Relaxed structures: PtPd2NiSi2

Biaxial strain was applied to PtPd2NiSi2 in the (100) plane. Positive strain is tensile. Indices refer to the conventional cell of the ordered crystal (P-4m2). On the cubic axes of the simpler crystal in which Ni and Pt aren't told apart, (100) is of the type {110}. The atoms and the rest of the lattice relaxed, so that the only stress is the imposed one.

PtPd2NiSi2 (P-4m2), -1.5% biaxial strain in the (100) plane, relaxed in PBEsol (GPAW):
{"group": "Pmm2", "cell": {"a": 3.918, "b": 4.044, "c": 5.422}, "sites": [["Ni", "1a", 0, 0, 0.5021], ["Pd", "1a", 0, 0, 0.998], ["Pd", "1d", 0.5, 0.5, 0.4974], ["Pt", "1d", 0.5, 0.5, 0.001], ["Si", "1b", 0, 0.5, 0.7396], ["Si", "1c", 0.5, 0, 0.2618]]}

PtPd2NiSi2 (P-4m2), -0.75% biaxial strain in the (100) plane, relaxed in PBEsol (GPAW):
{"group": "Pmm2", "cell": {"a": 3.948, "b": 4.012, "c": 5.463}, "sites": [["Ni", "1a", 0, 0, 0.5012], ["Pd", "1a", 0, 0, 0.999], ["Pd", "1d", 0.5, 0.5, 0.4986], ["Pt", "1d", 0.5, 0.5, 0.0005], ["Si", "1b", 0, 0.5, 0.7395], ["Si", "1c", 0.5, 0, 0.2612]]}

PtPd2NiSi2 (P-4m2), +0.75% biaxial strain in the (100) plane, relaxed in PBEsol (GPAW):
{"group": "Pmm2", "cell": {"a": 3.942, "b": 4.008, "c": 5.546}, "sites": [["Ni", "1a", 0, 0, 0.5012], ["Pd", "1a", 0, 0, 0.999], ["Pd", "1d", 0.5, 0.5, 0.4985], ["Pt", "1d", 0.5, 0.5, 0.0006], ["Si", "1b", 0, 0.5, 0.74], ["Si", "1c", 0.5, 0, 0.2607]]}

PtPd2NiSi2 (P-4m2), +1.5% biaxial strain in the (100) plane, relaxed in PBEsol (GPAW):
{"group": "Pmm2", "cell": {"a": 3.902, "b": 4.038, "c": 5.587}, "sites": [["Ni", "1a", 0, 0, 0.5025], ["Pd", "1a", 0, 0, 0.9978], ["Pd", "1d", 0.5, 0.5, 0.497], ["Pt", "1d", 0.5, 0.5, 0.0012], ["Si", "1b", 0, 0.5, 0.7406], ["Si", "1c", 0.5, 0, 0.2609]]}

PtPd2NiSi2 (P-4m2), +1.5% biaxial strain in the (100) plane, other dimensions held, relaxed in PBEsol (GPAW):
{"group": "Pmm2", "cell": {"a": 3.978, "b": 4.038, "c": 5.587}, "sites": [["Ni", "1a", 0, 0, 0.501], ["Pd", "1a", 0, 0, 0.9991], ["Pd", "1d", 0.5, 0.5, 0.4988], ["Pt", "1d", 0.5, 0.5, 0.0005], ["Si", "1b", 0, 0.5, 0.7408], ["Si", "1c", 0.5, 0, 0.2599]]}
